Relaxed structures: KLaZr2O6

In KLaZr2O6, every La atom was replaced by Al or Sc. Each began in the structure of KLaZr2O6, and the atoms and the lattice relaxed within its symmetry.

KLaZr2O6 (Amm2), unstable to distortion according to a learned potential, relaxed in r2SCAN (VASP):
{"group": "Amm2", "cell": {"a": 8.337, "b": 5.821, "c": 5.858}, "sites": [["K", "2a", 0, 0, 0.0003], ["La", "2b", 0.5, 0, 0.9643], ["O", "2a", 0, 0, 0.5081], ["O", "2b", 0.5, 0, 0.5291], ["O", "8f", 0.2815, 0.2449, 0.7635], ["Zr", "4c", 0.2468, 0, 0.501]]}

KAlZr2O6 (Amm2), unstable to distortion according to a learned potential, relaxed in r2SCAN (VASP):
{"group": "Amm2", "cell": {"a": 7.306, "b": 5.698, "c": 8.641}, "sites": [["Al", "2b", 0.5, 0, 0.8068], ["K", "2a", 0, 0, 0.846], ["O", "2a", 0, 0, 0.5185], ["O", "2b", 0.5, 0, 0.5977], ["O", "8f", 0.3181, 0.2254, 0.841], ["Zr", "4c", 0.2705, 0, 0.4624]]}

KAlZr2O6 (Amm2), unstable to distortion according to a learned potential, relaxed in SCAN (VASP):
{"group": "Amm2", "cell": {"a": 7.297, "b": 5.684, "c": 8.605}, "sites": [["Al", "2b", 0.5, 0, 0.8073], ["K", "2a", 0, 0, 0.8453], ["O", "2a", 0, 0, 0.5186], ["O", "2b", 0.5, 0, 0.5979], ["O", "8f", 0.318, 0.2254, 0.8408], ["Zr", "4c", 0.2704, 0, 0.4627]]}

KScZr2O6 (Amm2), unstable to distortion according to a learned potential, relaxed in PBEsol (GPAW):
{"group": "Amm2", "cell": {"a": 8.18, "b": 5.673, "c": 5.966}, "sites": [["K", "2a", 0, 0, 0.986], ["O", "2a", 0, 0, 0.509], ["O", "2b", 0.5, 0, 0.5409], ["O", "8f", 0.2886, 0.2265, 0.7903], ["Sc", "2b", 0.5, 0, 0.8663], ["Zr", "4c", 0.2496, 0, 0.4973]]}

KScZr2O6 (Amm2), unstable to distortion according to a learned potential, relaxed in SCAN (VASP):
{"group": "Amm2", "cell": {"a": 8.212, "b": 5.708, "c": 5.989}, "sites": [["K", "2a", 0, 0, 0.9884], ["O", "2a", 0, 0, 0.5072], ["O", "2b", 0.5, 0, 0.5413], ["O", "8f", 0.2884, 0.2266, 0.7899], ["Sc", "2b", 0.5, 0, 0.8679], ["Zr", "4c", 0.2495, 0, 0.4968]]}
